Crystal record: ZrTi2N3 (P63/mcm)

This crystal was built from ZrMo2N3 (P63/mcm; itself made from MoN by substitution) by replacing Mo by Ti.

Our DFT code relaxed the cell in PBEsol, with our DFT code's soft PAW datasets, plane waves to 420 eV, Gaussian smearing of 0.1 eV. A copy was also relaxed with the hybrid HSE06 (our DFT code) and the machine-learned potential PET-OMat-S.

Computing times, on virtual CPUs of a shared AMD EPYC server
Method | k-points | One run
PBEsol (our DFT code) | 7×7×5 | 17 s on 1 CPU
r2SCAN (our DFT code) | 7×7×5 | 22 s on 1 CPU
MS-B86bl (VASP) | 7×7×5 | not given
HSE06 (our DFT code) | 7×7×5 | 48 s on 4 CPUs
HISS (our DFT code) | 7×7×5 | 49 s on 4 CPUs
PET-OMat-S | n/a | under 1 s on 1 CPU
One run is the wall time to compute the 12-atom cell from scratch, at fixed geometry with those k-points, plus any analysis of its bands, orbitals and charges, which differs between methods.

The resistivity is only the part that phonons cause in a perfect, ordered crystal, by the Boltzmann equation with harmonic phonons and no thermal expansion. In tests, half of 74 compounds measured 1.1 to 2 times r2SCAN's value, or 1.2 to 2.1 times PBEsol's, in part from their defects. A quarter measured more, carbides often several times as much, and a few about a third less than was computed. The mean over directions is the inverse of the mean conductivity, and is near a polycrystal's value. HSE06 tends to make a metal's bands too wide and its moments too large, so a GGA is often nearer to measurement.

Formation energy (eV/atom): PBEsol gives −1.576, HSE06 gives −1.507, PET-OMat-S gives −1.470
Volume per atom (Å³): PBEsol gives 10.52, HSE06 gives 10.60, PET-OMat-S gives 10.88
Resistivity from phonons at 300 K (mean over directions), in μΩ cm: PBEsol gives 31.4
Bulk modulus (GPa): PBEsol gives 262, HSE06 gives 266, PET-OMat-S gives 236

It has no band gap in PBEsol, and the states at the Fermi level are mainly Ti d. It has none in HSE06 or HISS either.

At 0 K, PBEsol finds no imaginary vibration in a supercell of 96 atoms.

data_ZrTi2N3
_symmetry_space_group_name_H-M 'P63/mcm'
_symmetry_Int_Tables_number 193
_cell_length_a 5.225
_cell_length_b 5.225
_cell_length_c 5.34
_cell_angle_alpha 90
_cell_angle_beta 90
_cell_angle_gamma 120
loop_
_atom_site_label
_atom_site_fract_x
_atom_site_fract_y
_atom_site_fract_z
N1 0 0.349 0.25
Zr1 0 0 0
Ti1 0.3333 0.6667 0